Relaxed structures: TaW3Se8

In TaW3Se8, a fraction x of the W atoms was replaced by Mo. Every composition used one cell of 12 atoms with 3 of these sites, and the atoms and the lattice relaxed.

TaMoW2Se8 (Pmm2), relaxed in r2SCAN+D3(BJ) (VASP):
{"group": "Pmm2", "cell": {"a": 3.341, "b": 12.945, "c": 5.789}, "sites": [["Mo", "1a", 0, 0, 0.3321], ["Se", "2g", 0, 0.127, 0.6668], ["Se", "2g", 0, 0.3686, 0.3358], ["Se", "2h", 0.5, 0.1273, 0.1661], ["Se", "2h", 0.5, 0.3732, 0.8308], ["Ta", "1d", 0.5, 0.5, 0.175], ["W", "1b", 0, 0.5, 0.6598], ["W", "1c", 0.5, 0, 0.8343]]}

TaMoW2Se8 (Pmm2), relaxed in rev-vdW-DF2 (VASP):
{"group": "Pmm2", "cell": {"a": 3.341, "b": 12.941, "c": 5.792}, "sites": [["Mo", "1a", 0, 0, 0.3319], ["Se", "2g", 0, 0.1287, 0.6661], ["Se", "2g", 0, 0.3675, 0.3364], ["Se", "2h", 0.5, 0.1289, 0.1662], ["Se", "2h", 0.5, 0.3708, 0.8308], ["Ta", "1d", 0.5, 0.5, 0.1723], ["W", "1b", 0, 0.5, 0.663], ["W", "1c", 0.5, 0, 0.8339]]}

TaMo2WSe8 (Pmm2), relaxed in r2SCAN+D3(BJ) (VASP):
{"group": "Pmm2", "cell": {"a": 3.343, "b": 12.905, "c": 5.795}, "sites": [["Mo", "1a", 0, 0, 0.3315], ["Mo", "1b", 0, 0.5, 0.6653], ["Se", "2g", 0, 0.1273, 0.6662], ["Se", "2g", 0, 0.3697, 0.3366], ["Se", "2h", 0.5, 0.1276, 0.1656], ["Se", "2h", 0.5, 0.3721, 0.8309], ["Ta", "1d", 0.5, 0.5, 0.1706], ["W", "1c", 0.5, 0, 0.8339]]}

TaMo2WSe8 (Pmm2), relaxed in rev-vdW-DF2 (VASP):
{"group": "Pmm2", "cell": {"a": 3.342, "b": 12.908, "c": 5.795}, "sites": [["Mo", "1a", 0, 0, 0.3321], ["Mo", "1b", 0, 0.5, 0.6661], ["Se", "2g", 0, 0.129, 0.6663], ["Se", "2g", 0, 0.3683, 0.3366], ["Se", "2h", 0.5, 0.1292, 0.1665], ["Se", "2h", 0.5, 0.3701, 0.8301], ["Ta", "1d", 0.5, 0.5, 0.1686], ["W", "1c", 0.5, 0, 0.8342]]}

TaMo3Se8 (Pmm2), relaxed in rev-vdW-DF2 (VASP):
{"group": "Pmm2", "cell": {"a": 3.342, "b": 12.884, "c": 5.795}, "sites": [["Mo", "1a", 0, 0, 0.3332], ["Mo", "1b", 0, 0.5, 0.6659], ["Mo", "1c", 0.5, 0, 0.8332], ["Se", "2g", 0, 0.1289, 0.6664], ["Se", "2g", 0, 0.368, 0.3366], ["Se", "2h", 0.5, 0.129, 0.1665], ["Se", "2h", 0.5, 0.3699, 0.8301], ["Ta", "1d", 0.5, 0.5, 0.1687]]}
